Relaxed structures: Sn3S2Se4

The S and Se atoms of Sn3S2Se4 were arranged in different patterns on the sites that they share. All patterns used one cell of 9 atoms with 6 of these sites, and the atoms and the lattice relaxed.

Sn3S2Se4 (P-3m1), P-3m1 order with 33% unlike pairs, relaxed in rev-vdW-DF2 (VASP):
{"group": "P-3m1", "cell": {"a": 3.806, "c": 18.066}, "sites": [["S", "2d", "1/3", "2/3", 0.2476], ["Se", "2d", "1/3", "2/3", 0.5827], ["Se", "2d", "1/3", "2/3", 0.9105], ["Sn", "1a", 0, 0, 0], ["Sn", "2c", 0, 0, 0.3282]]}

Sn3S2Se4 (P3m1), relaxed in rev-vdW-DF2 (VASP):
{"group": "P3m1", "cell": {"a": 3.806, "c": 18.058}, "sites": [["S", "1a", 0, 0, 0.0819], ["S", "1a", 0, 0, 0.7533], ["Se", "1a", 0, 0, 0.4194], ["Se", "1c", "2/3", "1/3", 0.2402], ["Se", "1c", "2/3", "1/3", 0.5835], ["Se", "1c", "2/3", "1/3", 0.9123], ["Sn", "1b", "1/3", "2/3", 0.0012], ["Sn", "1b", "1/3", "2/3", 0.3296], ["Sn", "1b", "1/3", "2/3", 0.6726]]}

Sn3S2Se4 (P-3m1), P-3m1 order with 17% unlike pairs, relaxed in rev-vdW-DF2 (VASP):
{"group": "P-3m1", "cell": {"a": 3.806, "c": 18.055}, "sites": [["S", "2d", "1/3", "2/3", 0.5762], ["Se", "2d", "1/3", "2/3", 0.2542], ["Se", "2d", "1/3", "2/3", 0.9103], ["Sn", "1a", 0, 0, 0], ["Sn", "2c", 0, 0, 0.3434]]}
